Crystal record: Mn4Ru2Pd2CoNi3 (I4mm)

This crystal was derived from Mn2FePdNi2 (P4mm; itself made from NiMn by substitution) by replacing 25% of the Ni by Co in an ordered pattern, then replacing Fe by Ru.

Method
Our DFT code relaxed the cell in PBEsol, with our DFT code's soft PAW datasets, plane waves to 420 eV, Gaussian smearing of 0.1 eV. That geometry also served for r2SCAN (VASP).

Computing times, on virtual CPUs of a shared AMD EPYC server
Method | k-points | One run
PBEsol (our DFT code) | 9×9×9 | 2.8 min on 2 CPUs
r2SCAN (VASP) | 9×9×9 | not given
One run is the wall time to compute the 12-atom cell from scratch, at fixed geometry with those k-points, plus any analysis of its bands, orbitals and charges, which differs between methods.

The formation energy's elemental references include antiferromagnetic fcc Mn. The density of states is a broadened average over interpolated bands, and can be 20% or more from the value at the Fermi level itself. Bulk Mn4Ru2Pd2CoNi3 was computed with parallel spins. At its relaxed geometry under PBEsol, one antiparallel start ends within 15 meV per magnetic atom, so the true order is left open.

Properties
Property | PBEsol | r2SCAN
Formation energy (eV/atom) | 0.120 | n/a
Spin moment per atom (μB) | 1.37 | 1.76
Volume per atom (Å³) | 12.41 | n/a
Density of states within 0.4 eV of E_F (states/eV per atom) | 1.18 | 0.67

It has no band gap in PBEsol. The machine-learned potential SevenNet-l3i5 has no result, as it relaxes the crystal to another structure.

Stability
In PBEsol it is unstable against its elements.

Structure
The crystal is tetragonal (I4mm). Its primitive cell in extended XYZ format, in Å:
12
Lattice="-2.6728 2.6728 0 -2.6728 -2.6728 0 2.6728 0 10.4184" pbc="T T T"
Mn 0 0 3.484
Mn -2.673 0 3.484
Mn 0 0 6.742
Mn -2.673 0 6.742
Ru 0 0 0.206
Ru -2.673 0 0.206
Co -1.336 -1.336 1.879
Ni -1.336 1.336 1.866
Ni -1.336 -1.336 5.096
Ni -1.336 1.336 5.1
Pd -1.336 -1.336 8.649
Pd -1.336 1.336 8.639